Crystal record: Tm2Ni21B6 (Fm-3m)

The starting structure is Materials Project mp-21608.

VASP relaxed the atoms and the lattice in PBE, with PBE PAW potentials (B, Ni_pv, Tm_3), a 520 eV cutoff, Gaussian smearing of 0.1 eV and 4×4×4 k-points along the computed cell's own vectors. The spins are collinear and spin–orbit coupling is left out, so no moment has an orbital part. An atom's moment is the part within a sphere round it, so the atoms' moments needn't add up to the cell's.

Computing times, on virtual CPUs of a shared server
Method | k-points | Work | Runs | Total CPU time
PBE (VASP) | 4×4×4 | 1 cell of 29 atoms, relaxed | 2 | 2 h
A total includes any relaxation, mostly from another method's geometry, and further runs for band edges, spin states, other properties or references, whose cells and meshes can differ.

The 4f electrons of Tm are frozen in the core, as in Tm³⁺, so no computed moment includes theirs. By Hund's rules the free ion has 7 μB, from spin and orbit together, and a crystal's field can lower that. The PBE formation energy is against the pure elements, each relaxed by the same method, and has no fitted corrections. In a test on known compounds, such values lay typically 0.05 eV per atom from measured enthalpies, and over 0.18 in one case of ten. It doesn't show whether the crystal is stable against other compounds.

Property | Method and value
Net spin moment of the 29-atom cell, without the 4f electrons of Tm | PBE gives 0.00 μB
Formation energy | PBE gives −0.357 eV/atom
Volume | PBE gives 10.35 Å³ per atom

In PBE the state given has no atom with a moment of 0.1 μB or more, and no gap or one of under 0.1 eV. Its spins started with sizes of 1.5 μB on Ni. The crystal was relaxed from a start with parallel spins. No antiparallel start was tried, and one might keep its moments. The relaxation kept the symmetry of the atoms and their starting spins. Any distortions of under 0.02 Å were then averaged out.

The crystal is cubic, Fm-3m (No. 225), with a = 10.628 Å. These and the sites are of the conventional cell, and the computed one has 29 atoms.

Element | Site | Position | Spin moment in PBE, without the 4f electrons of Tm (μB)
B | 24e | 0, 0, 0.2704 | 0.00
Ni | 32f | 0.1126, 0.1126, 0.3874 | 0.00
Ni | 48h | 0, 0.1685, 0.1685 | 0.00
Ni | 4a | 0, 0, 0 | 0.00
Tm | 8c | 1/4, 1/4, 1/4 | 0.00

The measured lattice constant a is 10.633 Å (Crystallography Open Database entry 1511629, 1980), while PBE gives 10.628 Å.